Crystal record: PbTa7O9 (P4/mmm)

PbTa7O9 was derived from BaNb7O9 (P4/mmm) by replacing Nb by Ta, then replacing Ba by Pb.

How was it computed?
r2SCAN: meta-GGA DFT (our DFT code), gave the structure
HSE06: hybrid DFT (our DFT code), relaxed for itself
PBEsol: plane-wave DFT (our DFT code), relaxed for itself
MACE-MPA-0: machine-learned potential, relaxed for itself

Computing times, on virtual CPUs of a shared AMD EPYC server
Method | k-points | One run
r2SCAN (our DFT code) | 8×8×3 | 61 s on 1 CPU
PBEsol (our DFT code) | 8×8×3 | 33 s on 1 CPU
rSCAN (VASP) | 8×8×3 | not given
OFR2 (VASP) | 8×8×3 | not given
HSEsol (our DFT code) | 8×8×3 | 49 s on 8 CPUs
HSE06 (our DFT code) | 8×8×3 | 42 s on 8 CPUs
MACE-MPA-0 | n/a | under 1 s on 1 CPU
One run is the wall time to compute the 17-atom cell from scratch, at fixed geometry with those k-points, plus any analysis of its bands, orbitals and charges, which differs between methods.

HSE06 tends to make a metal's bands too wide and its moments too large, so a GGA is often nearer to measurement. The density of states is a broadened average over interpolated bands, and can be 20% or more from the value at the Fermi level itself.

Where are the atoms?
data_PbTa7O9
_symmetry_space_group_name_H-M 'P4/mmm'
_symmetry_Int_Tables_number 123
_cell_length_a 4.181
_cell_length_b 4.181
_cell_length_c 12.347
_cell_angle_alpha 90
_cell_angle_beta 90
_cell_angle_gamma 90
loop_
_atom_site_label
_atom_site_fract_x
_atom_site_fract_y
_atom_site_fract_z
O1 0.5 0.5 0
O2 0 0.5 0.5
O3 0 0 0.335
O4 0 0.5 0.1566
Ta1 0.5 0.5 0.5
Ta2 0.5 0.5 0.1679
Ta3 0 0.5 0.3275
Pb1 0 0 0

What does the calculation predict?
Property | r2SCAN | HSE06 | PBEsol | MACE-MPA-0
Formation energy (eV/atom) | −2.207 | −2.082 | −2.093 | −2.136
Volume per atom (Å³) | 12.70 | 12.64 | 12.55 | 13.19
Bulk modulus (GPa) | 236 | 240 | 234 | 201
Density of states within 0.4 eV of E_F (states/eV per atom) | 0.21 | 0.15 | 0.25 | n/a
Shear modulus (GPa) | 130 | 132 | 123 | 75
Debye temperature from elasticity (K) | 458 | 462 | 446 | 353

It has no band gap in r2SCAN, and the states at the Fermi level are mainly Ta d. It has none in HSEsol or HSE06 either.

What is known of its stability?
At 0 K, PBEsol finds it unstable, with imaginary vibration at the zone centre (down to 73i cm⁻¹).